ScAg3 (P4/nmm)

This crystal was built from TiAg3 (P4/nmm) by replacing Ti by Hf, then replacing Hf by Sc.

VASP relaxed the cell in r2SCAN, with PBE PAW potentials (Sc_sv, Ag), a 500 eV cutoff, Gaussian smearing of 0.1 eV. A copy was also relaxed with PBEsol (VASP).

Computing times, on virtual CPUs of a shared Intel Xeon server
Method | k-points | One run
r2SCAN (VASP) | 12×12×2 | not given
r2SCAN (GPAW) | 12×12×2 | 3.2 min on 8 CPUs
PBEsol (VASP) | 12×12×2 | not given
MS-B86bl (VASP) | 12×12×2 | not given
One run is the wall time to compute the 8-atom cell from scratch, at fixed geometry with those k-points, plus any analysis of its bands, orbitals and charges, which differs between methods.

The cell's proportions changed by 47% as it relaxed. The density of states is a broadened average over interpolated bands, and can be 20% or more from the value at the Fermi level itself.

Method | Formation energy (eV/atom) | Volume per atom (Å³) | Density of states at E_F (states/eV per atom)
r2SCAN | −0.065 | 18.94 | 0.79
PBEsol | −0.071 | 18.19 | 0.81

It has no band gap in r2SCAN, and the states at the Fermi level are mainly Sc d. The machine-learned potential MACE-MPA-0 has no result, as it relaxes the parent to another structure.

The crystal is tetragonal (P4/nmm). Its primitive cell in POSCAR format:
ScAg3
1.0
3.4707 0 0
0 3.4707 0
0 0 12.5788
Sc Ag
2 6
Direct
0.5 0 0.0829
0 0.5 0.9171
0.5 0 0.3256
0 0.5 0.6744
0.5 0 0.5591
0 0.5 0.4409
0.5 0 0.7942
0 0.5 0.2058